Relaxed structures: Ru2Ni2Cu

Films of Ru2Ni2Cu with (001) faces were cut to different thicknesses. Each has the bulk's composition, and bare surfaces. Indices refer to the conventional cell of the ordered crystal (C2/m). The in-plane lattice was held at the bulk's, and all atoms relaxed.

The (001) surface of Ru2Ni2Cu (C2/m), 5.4 Å film, relaxed in PBEsol (VASP):
5
Lattice="2.5813 0 0 -1.2907 4.2844 0 0 0 17.4051" pbc="T T F"
Ru 0 2.711 6.64
Ni 1.291 0.792 7.537
Cu 1.291 3.182 8.703
Ni 0 1.288 9.868
Ru 0 3.654 10.765

The (001) surface of Ru2Ni2Cu (C2/m), 10.8 Å film, relaxed in PBEsol (VASP):
10
Lattice="2.5813 0 0 -1.2907 4.2844 0 0 0 22.7807" pbc="T T F"
Ru 0 2.616 6.744
Ni 1.291 0.688 7.522
Cu 1.291 3.18 8.796
Ni 0 1.226 9.667
Ru 0 3.631 10.954
Ru 1.291 1.632 11.826
Ni 1.291 4.037 13.114
Cu 0 2.082 13.984
Ni 1.291 0.291 15.258
Ru 1.291 2.647 16.037

The (001) surface of Ru2Ni2Cu (C2/m), 16.1 Å film, relaxed in PBEsol (VASP):
15
Lattice="2.5813 0 0 -1.2907 4.2844 0 0 0 28.1564" pbc="T T F"
Ru 0 2.64 6.722
Ni 1.291 0.714 7.524
Cu 1.291 3.185 8.775
Ni 0 1.236 9.686
Ru 0 3.63 10.926
Ru 1.291 1.636 11.856
Ni 1.291 4.001 13.059
Cu 0 2.08 14.078
Ni 1.291 0.159 15.098
Ru 1.291 2.524 16.3
Ru 0 0.531 17.23
Ni 0 2.924 18.47
Cu 1.291 0.975 19.381
Ni 1.291 3.446 20.632
Ru 0 1.521 21.434
